In6AlGaN8 (Cm)

In6AlGaN8 was modelled from In3GaP4 (Pm; itself made from InP by substitution) by replacing P by N, then replacing 50% of the Ga by Al in an ordered pattern.

PBE: plane-wave DFT (Quantum ESPRESSO), gave the structure
mBJ: DFT with a model potential (VASP), at the PBE geometry
SevenNet-0: machine-learned potential, relaxed for itself

Computing times, on virtual CPUs of a shared server
Method | k-points | One run
PBE (Quantum ESPRESSO) | 5×5×5 | 4.6 min on 8 CPUs
mBJ (VASP) | 5×5×5 | not given
SevenNet-0 | n/a | under 1 s on 1 CPU
One run is the wall time to compute the 16-atom cell from scratch, at fixed geometry with those k-points, plus any analysis of its bands, orbitals and charges, which differs between methods.

The crystal is monoclinic, Cm (No. 8), with a = 11.247 Å, b = 6.923 Å, c = 8.237 Å, β = 132.9°. Its sites are N 2a (0.7548, 0, 0.170), 2a (0.2587, 0, 0.168), 2a (0.8689, 0, 0.856), 2a (0.3760, 0, 0.862), 4b (0.0238, 0.249, 0.664), 4b (0.1005, 0.256, 0.309); Al 2a (0.5825, 0, 0.165); Ga 2a (0.0822, 0, 0.165); In 2a (0.6689, 0, 0.842), 2a (0.1717, 0, 0.841), 4b (0.3316, 0.250, 0.665), 4b (0.4123, 0.251, 0.326).

Band gap (eV): PBE gives 0.14, mBJ gives 1.17
Formation energy (eV/atom): PBE gives −0.123, SevenNet-0 gives −0.164
Volume per atom (Å³): PBE gives 14.67, SevenNet-0 gives 14.77
Bulk modulus (GPa): SevenNet-0 gives 131
Harmonic-mean electron mass (m_e): mBJ gives 0.145
Harmonic-mean hole mass (m_e): mBJ gives 0.41

The PBE gap is so narrow that the bands may be crossed or inverted. Local-orbital PBEsol in the program SIESTA disagrees on the formation energy, giving −0.359 eV/atom. The tight-binding model GFN1-xTB disagrees on the bulk modulus, giving 81 GPa.

At 0 K, SevenNet-0 finds no imaginary vibration at the zone centre.